Relaxed structures: YCuBi2

Films of YCuBi2 were cut with (100) or (101) faces. Each has the bulk's composition, and bare surfaces. Indices refer to the conventional cell of the ordered crystal (P4/nmm). The in-plane lattice was held at the bulk's, and all atoms relaxed.

YCuBi2 (P4/nmm), relaxed in PBEsol:
{"group": "P4/nmm", "origin": 2, "cell": {"a": 4.488, "c": 9.443}, "sites": [["Bi", "2b", 0.25, 0.75, 0.5], ["Bi", "2c", 0.25, 0.25, 0.1662], ["Cu", "2a", 0.25, 0.75, 0], ["Y", "2c", 0.25, 0.25, 0.7653]]}

The (100) surface of YCuBi2 (P4/nmm), 9.0 Å film, relaxed in r2SCAN:
16
Lattice="4.5077 0 0 0 9.7151 0 0 0 19.7319" pbc="T T F"
Bi 2.254 8.757 6.075
Bi 0 4.82 6.323
Y 2.254 2.251 6.866
Cu 0 0.078 6.988
Bi 2.254 4.873 8.542
Y 0 7.393 8.486
Cu 2.254 9.662 8.66
Bi 0 1.758 9.039
Bi 2.254 7.957 10.693
Cu 0 0.053 11.072
Y 2.254 2.322 11.246
Bi 0 4.842 11.19
Cu 2.254 9.637 12.744
Y 0 7.464 12.866
Bi 2.254 4.895 13.409
Bi 0 0.958 13.657

The (100) surface of YCuBi2 (P4/nmm), 9.0 Å film, relaxed in PBEsol:
16
Lattice="4.4877 0 0 0 9.4434 0 0 0 19.7319" pbc="T T F"
Bi 2.244 8.361 6.187
Bi 0 4.699 6.373
Y 2.244 2.186 6.805
Cu 0 0.089 6.903
Bi 2.244 4.725 8.613
Y 0 7.206 8.561
Cu 2.244 9.428 8.719
Bi 0 1.723 8.977
Bi 2.244 7.72 10.755
Cu 0 0.015 11.012
Bi 0 4.718 11.119
Y 2.244 2.237 11.171
Cu 2.244 9.354 12.829
Y 0 7.258 12.927
Bi 2.244 4.744 13.359
Bi 0 1.083 13.544

The (101) surface of YCuBi2 (P4/nmm), 8.1 Å film, relaxed in r2SCAN:
16
Lattice="10.7094 0 0 0 4.5077 0 0 0 20.4278" pbc="T T F"
Bi 3.565 0 6.705
Bi 8.656 0 6.791
Y 6.31 2.254 7.835
Cu 9.042 2.254 8.3
Y 0.689 0 8.383
Bi 3.235 2.254 8.756
Cu 8.687 0 9.662
Bi 5.979 0 9.992
Bi 10.506 2.254 10.435
Cu 7.798 2.254 10.766
Bi 2.541 0 11.672
Y 5.087 2.254 12.045
Cu 7.443 0 12.128
Y 10.175 0 12.593
Bi 7.829 2.254 13.637
Bi 2.211 2.254 13.723

The (101) surface of YCuBi2 (P4/nmm), 8.1 Å film, relaxed in PBEsol:
16
Lattice="10.4555 0 0 0 4.4877 0 0 0 20.4278" pbc="T T F"
Bi 8.513 0 6.566
Bi 3.845 0 6.937
Cu 9.181 2.244 7.803
Y 6.374 2.244 8.083
Y 0.81 0 8.324
Bi 3.257 2.244 8.958
Cu 8.485 0 9.37
Bi 5.945 0 10.204
Bi 10.149 2.244 10.224
Cu 7.609 2.244 11.057
Bi 2.382 0 11.47
Y 4.829 2.244 12.103
Y 9.721 0 12.345
Cu 6.913 0 12.625
Bi 1.794 2.244 13.491
Bi 7.581 2.244 13.862
